Computed properties of Li2Ba2SbAs (P-6m2)

Li2Ba2SbAs was modelled from Li2Ba2PAs (P-6m2) by replacing P by Sb.

How was it computed?
r2SCAN: meta-GGA DFT (VASP), gave the structure
HSE06: hybrid DFT (VASP), at the r2SCAN geometry
PBEsol: plane-wave DFT (VASP), relaxed for itself
PET-OMat-S+D3(BJ): machine-learned potential, relaxed for itself

Computing times, on virtual CPUs of a shared AMD EPYC server
Method | k-points | One run
r2SCAN (VASP) | 7×7×3 | not given
PBEsol (VASP) | 7×7×3 | not given
MS2 (GPAW) | 7×7×3 | 2 min on 2 CPUs
HSE06 (VASP) | 4×4×2 | not given
PET-OMat-S+D3(BJ) | n/a | under 1 s on 1 CPU
One run is the wall time to compute the 6-atom cell from scratch, at fixed geometry with those k-points, plus any analysis of its bands, orbitals and charges, which differs between methods.

Spin-orbit coupling is left out of the properties listed below, though the crystal holds Sb.

Where are the atoms?
The crystal is hexagonal (P-6m2). Its primitive cell in extended XYZ format, in Å:
6
Lattice="4.7736 0 0 -2.3868 4.134 0 0 0 9.0218" pbc="T T T"
Li 0 0 0
Li 0 2.756 4.511
Sb 0 2.756 0
As 0 0 4.511
Ba 2.387 1.378 2.343
Ba 2.387 1.378 6.679

What is known of its stability?
At 0 K, PBEsol finds no imaginary vibration at the zone centre.

What does the calculation predict?
Property | Method and value
Band gap (eV) | r2SCAN gives 1.14, HSE06 gives 1.36, PBEsol gives 0.70
Formation energy (eV/atom) | r2SCAN gives −1.160, PBEsol gives −0.974, PET-OMat-S+D3(BJ) gives −0.962
Volume per atom (Å³) | r2SCAN gives 29.67, PBEsol gives 28.53, PET-OMat-S+D3(BJ) gives 28.59
Bulk modulus (GPa) | PBEsol gives 36, PET-OMat-S+D3(BJ) gives 35
Harmonic-mean electron mass (m_e) | r2SCAN gives 0.400, PBEsol gives 0.348
Harmonic-mean hole mass (m_e) | r2SCAN gives 0.31, PBEsol gives 0.19

In r2SCAN the gap is indirect; the valence edge is mainly Sb p and As p; the conduction edge is mainly Ba d.